Relaxed structures: Pt3NiGe2Si2

In Pt3NiGe2Si2, every Ni atom was replaced by Co, Pd or Ir. Each began in the structure of Pt3NiGe2Si2, and the atoms and the lattice relaxed within its symmetry.

Pt3NiGe2Si2 (Pm), relaxed in PBE (SIESTA):
{"group": "Pm", "cell": {"a": 5.696, "b": 3.594, "c": 6.05, "beta": 90.42}, "sites": [["Ge", "1a", 0.6975, 0, 0.0944], ["Ge", "1b", 0.8253, 0.5, 0.5679], ["Ni", "1b", 0.0094, 0.5, 0.1948], ["Pt", "1a", 0.0153, 0, 0.8202], ["Pt", "1a", 0.4904, 0, 0.6926], ["Pt", "1b", 0.4753, 0.5, 0.3034], ["Si", "1a", 0.1758, 0, 0.4043], ["Si", "1b", 0.311, 0.5, 0.9223]]}

Pt3CoGe2Si2 (Pm), relaxed in PBE (SIESTA):
{"group": "Pm", "cell": {"a": 5.634, "b": 3.575, "c": 6.067, "beta": 90.69}, "sites": [["Co", "1b", 0.0068, 0.5, 0.1963], ["Ge", "1a", 0.7043, 0, 0.0975], ["Ge", "1b", 0.829, 0.5, 0.5664], ["Pt", "1a", 0.0128, 0, 0.8177], ["Pt", "1a", 0.489, 0, 0.6933], ["Pt", "1b", 0.4782, 0.5, 0.3035], ["Si", "1a", 0.1711, 0, 0.4], ["Si", "1b", 0.3088, 0.5, 0.9253]]}

Pt3PdGe2Si2 (Pm), relaxed in PBE (SIESTA):
{"group": "Pm", "cell": {"a": 5.802, "b": 3.631, "c": 6.155, "beta": 90.11}, "sites": [["Ge", "1a", 0.6847, 0, 0.9174], ["Ge", "1b", 0.8151, 0.5, 0.4198], ["Pd", "1b", 0.0063, 0.5, 0.8074], ["Pt", "1a", 0.0159, 0, 0.1888], ["Pt", "1a", 0.4919, 0, 0.3068], ["Pt", "1b", 0.482, 0.5, 0.6943], ["Si", "1a", 0.1885, 0, 0.5822], ["Si", "1b", 0.3155, 0.5, 0.0833]]}

Pt3IrGe2Si2 (Pm), relaxed in PBEsol (VASP):
{"group": "Pm", "cell": {"a": 5.588, "b": 3.627, "c": 6.027, "beta": 90.31}, "sites": [["Ge", "1a", 0.6901, 0, 0.0891], ["Ge", "1b", 0.8235, 0.5, 0.5812], ["Ir", "1b", 0.0083, 0.5, 0.1948], ["Pt", "1a", 0.0086, 0, 0.8099], ["Pt", "1a", 0.4892, 0, 0.6922], ["Pt", "1b", 0.4913, 0.5, 0.3069], ["Si", "1a", 0.1753, 0, 0.4091], ["Si", "1b", 0.3137, 0.5, 0.9168]]}

Pt3IrGe2Si2 (Pm), relaxed in PBE (SIESTA):
{"group": "Pm", "cell": {"a": 5.716, "b": 3.653, "c": 6.125, "beta": 90.32}, "sites": [["Ge", "1a", 0.6922, 0, 0.0879], ["Ge", "1b", 0.8213, 0.5, 0.5807], ["Ir", "1b", 0.012, 0.5, 0.1956], ["Pt", "1a", 0.0101, 0, 0.8105], ["Pt", "1a", 0.4856, 0, 0.6922], ["Pt", "1b", 0.4905, 0.5, 0.3065], ["Si", "1a", 0.1757, 0, 0.4089], ["Si", "1b", 0.3125, 0.5, 0.9178]]}

Pt3PdGe2Si2 (Pm), held on the lattice of Pt3NiGe2Si2, relaxed in PBE (SIESTA):
{"group": "Pm", "cell": {"a": 5.694, "b": 3.596, "c": 6.049, "beta": 90.42}, "sites": [["Ge", "1a", 0.6823, 0, 0.0841], ["Ge", "1b", 0.8198, 0.5, 0.5809], ["Pd", "1b", 0.0022, 0.5, 0.1896], ["Pt", "1a", 0.0181, 0, 0.8135], ["Pt", "1a", 0.4955, 0, 0.691], ["Pt", "1b", 0.4799, 0.5, 0.3078], ["Si", "1a", 0.1831, 0, 0.4166], ["Si", "1b", 0.3191, 0.5, 0.9164]]}
